Relaxed structures: Ba2WO3F4

In Ba2WO3F4, one F atom in 16 (site 3 of 4) was replaced by H, Cl or Br. All runs used one cell of 40 atoms, in which the atoms and the lattice relaxed.

Ba2WO3F4 (Cc), relaxed in HSE06:
{"group": "Cc", "cell": {"a": 11.546, "b": 9.481, "c": 7.184, "beta": 125.87}, "sites": [["Ba", "4a", 0.0005, 0.1187, 0.9988], ["Ba", "4a", 0.2093, 0.3231, 0.6718], ["F", "4a", 0.0044, 0.1492, 0.3799], ["F", "4a", 0.1925, 0.0846, 0.8979], ["F", "4a", 0.3216, 0.4636, 0.0546], ["F", "4a", 0.4644, 0.1644, 0.1912], ["O", "4a", 0.0561, 0.4067, 0.178], ["O", "4a", 0.2844, 0.1819, 0.3957], ["O", "4a", 0.368, 0.0588, 0.7925], ["W", "4a", 0.3833, 0.031, 0.5487]]}

Ba2WO3F4 (Cc), relaxed in r2SCAN:
{"group": "Cc", "cell": {"a": 11.481, "b": 9.437, "c": 7.185, "beta": 126.05}, "sites": [["Ba", "4a", 0.0013, 0.1181, 0.0008], ["Ba", "4a", 0.2089, 0.3246, 0.6723], ["F", "4a", 0.0035, 0.1507, 0.3793], ["F", "4a", 0.1899, 0.0834, 0.8937], ["F", "4a", 0.3213, 0.4629, 0.0574], ["F", "4a", 0.463, 0.1664, 0.1912], ["O", "4a", 0.0595, 0.4078, 0.1789], ["O", "4a", 0.2846, 0.1835, 0.3936], ["O", "4a", 0.3686, 0.0608, 0.7926], ["W", "4a", 0.3839, 0.0309, 0.549]]}

H substituting for F (site 3 of 4) in Ba2WO3F4 (Cc), 1 in 16, relaxed in HSE06:
40
Lattice="-1.5473 -4.7391 -5.8298 -1.5524 4.7398 -5.829 11.5526 -0.0063 0.0229" pbc="T T T"
O -0.094 -0.557 -9.955
F 6.893 1.39 -9.448
F 8.993 -0.814 -9.312
O -1.493 1.722 -9.35
Ba 6.351 -1.132 -8.715
W -0.991 0.29 -8.461
F 4.046 0.344 -8.402
Ba 8.041 3.047 -7.757
Ba 2.261 -1.677 -7.73
O 0.457 0.884 -7.707
F -0.655 -1.561 -7.63
F 5.12 3.172 -7.622
O 9.357 0.549 -7.017
F 4.785 -1.413 -6.507
F -0.997 3.329 -6.536
F 1.113 -3.939 -6.427
O 7.95 -1.728 -6.413
F 6.886 0.798 -6.413
O 2.176 3.013 -6.428
Ba -1.532 -3.609 -5.849
Ba 4.243 1.129 -5.815
F 1.937 -0.341 -5.506
W 8.45 -0.296 -5.525
W 2.67 4.444 -5.536
H 7.686 4.385 -5.5
Ba 5.908 -3.054 -4.795
O 9.898 -0.893 -4.77
Ba 0.139 1.68 -4.832
O 4.111 3.851 -4.769
F 3.003 -3.181 -4.706
F 8.787 1.553 -4.694
O 7.244 -0.557 -4.106
F 2.674 1.415 -3.605
F 4.769 -0.797 -3.494
O 5.844 1.722 -3.497
Ba 2.126 -1.122 -2.919
F -0.174 0.343 -2.608
W 6.344 0.289 -2.609
O 7.793 0.88 -1.855
O 5.139 0.552 -1.19

H substituting for F (site 3 of 4) in Ba2WO3F4 (Cc), 1 in 16, relaxed in PBEsol:
40
Lattice="-1.493 -4.6717 -5.7785 -1.4974 4.6719 -5.7776 11.4137 -0.0054 -0.0485" pbc="T T T"
O -0.032 -0.587 -9.876
F 6.859 1.375 -9.432
F 8.919 -0.807 -9.317
O -1.417 1.727 -9.3
Ba 6.318 -1.116 -8.681
W -0.93 0.283 -8.389
F 4.045 0.349 -8.363
Ba 7.994 3.026 -7.774
Ba 2.284 -1.633 -7.706
O 0.545 0.876 -7.647
F 5.103 3.107 -7.568
F -0.606 -1.558 -7.546
O 9.287 0.58 -7.018
F 4.759 -1.4 -6.495
F -0.955 3.274 -6.489
F 1.118 -3.877 -6.404
O 7.895 -1.732 -6.44
F 6.821 0.793 -6.423
O 2.192 2.942 -6.422
Ba -1.487 -3.557 -5.788
Ba 4.219 1.112 -5.787
F 1.943 -0.346 -5.475
W 8.38 -0.288 -5.532
H 7.621 4.316 -5.509
W 2.671 4.383 -5.506
Ba 5.866 -3.031 -4.815
O 9.858 -0.884 -4.792
Ba 0.169 1.634 -4.818
F 2.989 -3.116 -4.663
F 8.704 1.551 -4.687
O 4.138 3.79 -4.749
O 7.187 -0.589 -4.11
F 2.655 1.403 -3.601
F 4.713 -0.791 -3.511
O 5.8 1.726 -3.532
Ba 2.109 -1.106 -2.901
F -0.162 0.348 -2.587
W 6.285 0.282 -2.62
O 7.761 0.871 -1.876
O 5.087 0.584 -1.203

H substituting for F (site 3 of 4) in Ba2WO3F4 (Cc), 1 in 16, relaxed in r2SCAN:
40
Lattice="-1.5148 -4.7186 -5.8096 -1.5203 4.7211 -5.8102 11.4825 -0.0068 -0.0226" pbc="T T T"
O -0.05 -0.57 -9.933
F 6.878 1.401 -9.457
F 8.96 -0.794 -9.352
O -1.435 1.733 -9.335
Ba 6.347 -1.122 -8.71
W -0.947 0.291 -8.435
F 4.04 0.352 -8.382
Ba 8.014 3.05 -7.768
Ba 2.271 -1.655 -7.719
O 0.523 0.869 -7.687
F -0.636 -1.572 -7.612
F 5.103 3.142 -7.625
O 9.336 0.565 -7.036
F 4.773 -1.42 -6.515
F -0.972 3.3 -6.522
F 1.118 -3.936 -6.444
O 7.939 -1.737 -6.442
F 6.859 0.784 -6.447
O 2.201 2.987 -6.437
Ba -1.497 -3.598 -5.816
Ba 4.241 1.12 -5.808
F 1.93 -0.347 -5.484
W 8.427 -0.296 -5.542
H 7.639 4.35 -5.502
W 2.68 4.427 -5.532
Ba 5.882 -3.054 -4.805
O 9.895 -0.881 -4.793
Ba 0.151 1.66 -4.818
O 4.139 3.848 -4.766
F 2.986 -3.147 -4.707
F 8.742 1.561 -4.712
O 7.225 -0.574 -4.122
F 2.661 1.426 -3.614
F 4.74 -0.779 -3.53
O 5.834 1.73 -3.525
Ba 2.124 -1.112 -2.909
W 6.321 0.289 -2.625
F -0.181 0.35 -2.582
O 7.79 0.866 -1.876
O 5.121 0.568 -1.205
